Relaxed structures: ZrO2

Films of ZrO2 with (110) faces were cut to different thicknesses. Each has the bulk's composition, and bare surfaces. The in-plane lattice was held at the bulk's, and all atoms relaxed.

The (110) surface of ZrO2 (I41/amd), 5.6 Å film, relaxed in PBEsol (GPAW):
12
Lattice="6.0139 -0.0001 0 -2.6474 4.9834 0 0 0 17.2321" pbc="T T F"
O 2.958 1.706 6.328
O 0.409 3.277 6.328
Zr -1.324 2.492 6.862
Zr 1.683 2.492 7.624
O -0.245 1.42 8.051
O 3.611 3.563 8.051
O 1.928 1.071 9.182
O 1.439 3.912 9.182
Zr 0 0 9.608
Zr 3.007 0 10.37
O 4.739 0.785 10.904
O -1.373 4.198 10.904
